Relaxed structures: PtAl2

One point defect at a time was put into PtAl2: Al vacancy; Pt vacancy; Pt interstitial. The perfect cell has 48 atoms. Its lattice was held, and the atoms relaxed.

A neutral Al vacancy in PtAl2 (Fm-3m), 48-atom cell, relaxed in PBEsol (VASP):
{"group": "I-43m", "cell": {"a": 11.792}, "sites": [["Al", "6b", 0, 0, 0.5], ["Al", "8c", 0.2474, 0.2474, 0.2474], ["Al", "12d", 0, 0.25, 0.5], ["Al", "12e", 0, 0, 0.25], ["Al", "24g", 0.002, 0.2488, 0.7512], ["Pt", "8c", 0.1244, 0.1244, 0.1244], ["Pt", "24g", 0.1239, 0.3736, 0.3736]]}

A neutral Pt vacancy in PtAl2 (Fm-3m), 48-atom cell, relaxed in PBEsol (VASP):
{"group": "Im-3m", "cell": {"a": 11.792}, "sites": [["Al", "16f", 0.1243, 0.1243, 0.1243], ["Al", "48k", 0.1235, 0.3746, 0.3746], ["Pt", "6b", 0, 0, 0.5], ["Pt", "24h", 0, 0.2477, 0.2477]]}

A neutral Pt interstitial in PtAl2 (Fm-3m), 48-atom cell, relaxed in PBEsol (VASP):
{"group": "Im-3m", "cell": {"a": 11.792}, "sites": [["Al", "16f", 0.1295, 0.1295, 0.1295], ["Al", "48k", 0.124, 0.124, 0.3758], ["Pt", "2a", 0, 0, 0], ["Pt", "8c", 0.25, 0.25, 0.25], ["Pt", "12d", 0, 0.25, 0.5], ["Pt", "12e", 0, 0, 0.2464]]}
